Relaxed structures: TiAuIn2

In TiAuIn2, a fraction x of the Ti atoms was replaced by Zr. Every composition used one cell of 16 atoms with 4 of these sites, and the atoms and the lattice relaxed.

TiAuIn2 (P4/mmm), relaxed in PBEsol (Quantum ESPRESSO):
{"group": "P4/mmm", "cell": {"a": 4.29, "c": 4.055}, "sites": [["Au", "1c", 0.5, 0.5, 0], ["In", "2e", 0, 0.5, 0.5], ["Ti", "1a", 0, 0, 0]]}

TiAuIn2 (P4/mmm), relaxed in SOGGA (VASP):
{"group": "P4/mmm", "cell": {"a": 4.275, "c": 4.049}, "sites": [["Au", "1c", 0.5, 0.5, 0], ["In", "2e", 0, 0.5, 0.5], ["Ti", "1a", 0, 0, 0]]}

ZrTi3Au4In8 (I4/mmm), relaxed in PBEsol (Quantum ESPRESSO):
{"group": "I4/mmm", "cell": {"a": 8.622, "c": 8.183}, "sites": [["Au", "8h", 0.2499, 0.2499, 0], ["In", "16n", 0, 0.2523, 0.2549], ["Ti", "2b", 0, 0, 0.5], ["Ti", "4c", 0, 0.5, 0], ["Zr", "2a", 0, 0, 0]]}

ZrTi3Au4In8 (I4/mmm), relaxed in SOGGA (VASP):
{"group": "I4/mmm", "cell": {"a": 8.59, "c": 8.172}, "sites": [["Au", "8h", 0.25, 0.25, 0.5], ["In", "16n", 0, 0.2523, 0.2548], ["Ti", "2b", 0, 0, 0.5], ["Ti", "4c", 0, 0.5, 0], ["Zr", "2a", 0, 0, 0]]}

ZrTiAu2In4 (Cmmm), relaxed in r2SCAN (VASP):
{"group": "Cmmm", "cell": {"a": 8.352, "b": 8.765, "c": 4.352}, "sites": [["Au", "4j", 0, 0.2501, 0.5], ["In", "4e", 0.25, 0.25, 0], ["In", "4h", 0.2402, 0.5, 0.5], ["Ti", "2b", 0, 0.5, 0], ["Zr", "2a", 0, 0, 0]]}

ZrTiAu2In4 (Cmmm), relaxed in PBEsol (Quantum ESPRESSO):
{"group": "Cmmm", "cell": {"a": 8.265, "b": 8.682, "c": 4.315}, "sites": [["Au", "4j", 0, 0.2502, 0.5], ["In", "4e", 0.25, 0.25, 0], ["In", "4h", 0.2407, 0.5, 0.5], ["Ti", "2b", 0, 0.5, 0], ["Zr", "2a", 0, 0, 0]]}

ZrTiAu2In4 (Cmmm), relaxed in SOGGA (VASP):
{"group": "Cmmm", "cell": {"a": 8.252, "b": 8.649, "c": 4.301}, "sites": [["Au", "4j", 0, 0.2503, 0.5], ["In", "4e", 0.25, 0.25, 0], ["In", "4h", 0.2409, 0.5, 0.5], ["Ti", "2b", 0, 0.5, 0], ["Zr", "2a", 0, 0, 0]]}

Zr3TiAu4In8 (I4/mmm), relaxed in PBEsol (Quantum ESPRESSO):
{"group": "I4/mmm", "cell": {"a": 8.692, "c": 8.334}, "sites": [["Au", "8h", 0.2496, 0.2496, 0.5], ["In", "16n", 0, 0.2476, 0.2543], ["Ti", "2b", 0, 0, 0.5], ["Zr", "2a", 0, 0, 0], ["Zr", "4c", 0, 0.5, 0]]}

Zr3TiAu4In8 (I4/mmm), relaxed in SOGGA (VASP):
{"group": "I4/mmm", "cell": {"a": 8.662, "c": 8.32}, "sites": [["Au", "8h", 0.2495, 0.2495, 0.5], ["In", "16n", 0, 0.2477, 0.2541], ["Ti", "2b", 0, 0, 0.5], ["Zr", "2a", 0, 0, 0], ["Zr", "4c", 0, 0.5, 0]]}

ZrAuIn2 (P4/mmm), relaxed in PBEsol (Quantum ESPRESSO):
{"group": "P4/mmm", "cell": {"a": 4.362, "c": 4.203}, "sites": [["Au", "1c", 0.5, 0.5, 0], ["In", "2e", 0, 0.5, 0.5], ["Zr", "1a", 0, 0, 0]]}

ZrAuIn2 (P4/mmm), relaxed in SOGGA (VASP):
{"group": "P4/mmm", "cell": {"a": 4.347, "c": 4.196}, "sites": [["Au", "1c", 0.5, 0.5, 0], ["In", "2e", 0, 0.5, 0.5], ["Zr", "1a", 0, 0, 0]]}
